Orthorhombic Ag3Au3Sn2 from first principles

Ag3Au3Sn2 was derived from Ag3Sn (Pmmn) by relaxing it anew from a structure of space group Imm2, then making a 2 + 2 superlattice of Ag and Au (100) planes.

The geometry is from r2SCAN (VASP, 450 eV cutoff) under symmetry constraints. Values from PBEsol (VASP) and the machine-learned potential PET-MAD-S 1.6 follow a separate relaxation.

Computing times, on virtual CPUs of a shared Intel Xeon server
Method | k-points | One run
r2SCAN (VASP) | 6×5×3 | 3.7 min on 4 CPUs
PBEsol (VASP) | 6×5×3 | 3.6 min on 2 CPUs
v2-sregTM (VASP) | 6×5×3 | 3.1 min on 4 CPUs
PET-MAD-S 1.6 | n/a | under 1 s on 1 CPU
One run is the wall time to compute the 16-atom cell from scratch, at fixed geometry with those k-points, plus any analysis of its bands, orbitals and charges, which differs between methods.

Optical values are for the mean permittivity over polarisations, from direct transitions, broadened by 0.1 eV or more, and lack excitons, local fields and phonons. They have a k-mesh of their own (8×8×4), which can leave them a few per cent off. Free electrons have Gaussian fillings of 0.2 eV here, and an assumed damping of 0.1 eV. In tests on known metals, the reflectance of orange or red light was typically 5 points off, but up to 30 in coloured ones such as copper and gold. In tests on known crystals, the index and extinction at 193 nm were typically 0.1 off, and at times 0.6.

The crystal is orthorhombic (Pmn21). Its primitive cell in extended XYZ format, in Å:
16
Lattice="0 5.0574 0 0 0 6.4623 9.3667 0 0" pbc="T T T"
Au 0 5.054 0.027
Au 4.683 2.526 1.589
Au 6.965 3.348 6.389
Au 2.282 0.819 1.688
Au 2.401 3.348 6.389
Au 7.085 0.819 1.688
Ag 0 4.999 3.225
Ag 4.683 2.47 4.853
Ag 6.95 3.325 3.243
Ag 2.267 0.796 4.834
Ag 2.417 3.325 3.243
Ag 7.1 0.796 4.834
Sn 4.683 0.005 0.029
Sn 4.683 0.083 3.196
Sn 0 2.534 1.586
Sn 0 2.612 4.882

Formation energy (eV/atom): r2SCAN gives 0.008, PBEsol gives −0.052, PET-MAD-S 1.6 gives 0.015
Volume per atom (Å³): r2SCAN gives 19.13, PBEsol gives 18.44, PET-MAD-S 1.6 gives 19.18
Reflectance at 589 nm (%): r2SCAN gives 75.0, PBEsol gives 74.9
Refractive index at 589 nm: r2SCAN gives 1.95, PBEsol gives 1.91
Extinction coefficient at 193 nm: r2SCAN gives 1.67, PBEsol gives 1.73
Bulk modulus (GPa): PET-MAD-S 1.6 gives 84

It has no band gap in r2SCAN.

At 0 K, PET-MAD-S 1.6 finds no imaginary vibration in a supercell of 64 atoms.